Relaxed structures: Co5Pt3Ni6

The amount of Cu in Co5Pt3Ni6 was varied, by putting it in place of one Ni atom (site 6 of 6) in cells of 42 and 14 atoms. In each cell the atoms and the lattice relaxed.

Cu substituting for Ni (site 6 of 6) in Co5Pt3Ni6 (P3m1), 5.56% Cu, spin-polarized, relaxed in PBEsol:
{"group": "P31m", "cell": {"a": 4.471, "c": 28.494}, "sites": [["Co", "1a", 0, 0, 0.6718], ["Co", "1a", 0, 0, 0.8077], ["Co", "2b", "1/3", "2/3", 0.6718], ["Co", "2b", "1/3", "2/3", 0.8076], ["Co", "3c", 0, 0.6666, 0.6053], ["Co", "3c", 0, 0.6666, 0.4691], ["Co", "3c", 0, 0.6667, 0.3338], ["Cu", "1a", 0, 0, 0.9603], ["Ni", "1a", 0, 0, 0.1137], ["Ni", "1a", 0, 0, 0.4013], ["Ni", "1a", 0, 0, 0.537], ["Ni", "2b", "1/3", "2/3", 0.1139], ["Ni", "2b", "1/3", "2/3", 0.4013], ["Ni", "2b", "1/3", "2/3", 0.537], ["Ni", "2b", "1/3", "2/3", 0.9605], ["Ni", "3c", 0, 0.6666, 0.181], ["Ni", "3c", 0, 0.6669, 0.7402], ["Pt", "1a", 0, 0, 0.258], ["Pt", "2b", "1/3", "2/3", 0.258], ["Pt", "3c", 0, 0.6657, 0.8835], ["Pt", "3c", 0, 0.666, 0.0371]]}

Cu substituting for Ni (site 6 of 6) in Co5Pt3Ni6 (P3m1), 16.7% Cu, spin-polarized, relaxed in PBEsol:
14
Lattice="2.5794 0 0 -1.2897 2.2339 0 0 0 28.6111" pbc="T T T"
Pt 0 1.489 1.092
Ni 1.29 0.745 3.292
Ni 0 1.489 5.205
Pt 1.29 0.745 7.402
Co 0 1.489 9.566
Ni 1.29 0.745 11.488
Co 0 1.489 13.422
Ni 1.29 0.745 15.357
Co 0 1.489 17.306
Co 1.29 0.745 19.2
Ni 0 1.489 21.151
Co 1.29 0.745 23.066
Pt 0 1.489 25.248
Cu 1.29 0.745 27.482

Cu substituting for Ni (site 6 of 6) in Co5Pt3Ni6 (P3m1), 16.7% Cu, spin-polarized, relaxed in HSEsol:
14
Lattice="2.6272 0 0 -1.3136 2.2752 0 0 0 28.7521" pbc="T T T"
Pt 0 1.517 1.082
Ni 1.314 0.758 3.256
Ni 0 1.517 5.192
Pt 1.314 0.758 7.408
Co 0 1.517 9.576
Ni 1.314 0.758 11.498
Co 0 1.517 13.462
Ni 1.314 0.758 15.423
Co 0 1.517 17.396
Co 1.314 0.758 19.306
Ni 0 1.517 21.275
Co 1.314 0.758 23.268
Pt 0 1.517 25.455
Cu 1.314 0.758 27.666

Cu substituting for Ni (site 6 of 6) in Co5Pt3Ni6 (P3m1), 16.7% Cu, spin-polarized, relaxed in HSE06:
14
Lattice="2.6673 0 0 -1.3337 2.31 0 0 0 29.0998" pbc="T T T"
Pt 0 1.54 1.078
Ni 1.334 0.77 3.274
Ni 0 1.54 5.255
Pt 1.334 0.77 7.494
Co 0 1.54 9.696
Ni 1.334 0.77 11.604
Co 0 1.54 13.625
Ni 1.334 0.77 15.591
Co 0 1.54 17.624
Co 1.334 0.77 19.556
Ni 0 1.54 21.584
Co 1.334 0.77 23.549
Pt 0 1.54 25.776
Cu 1.334 0.77 27.992
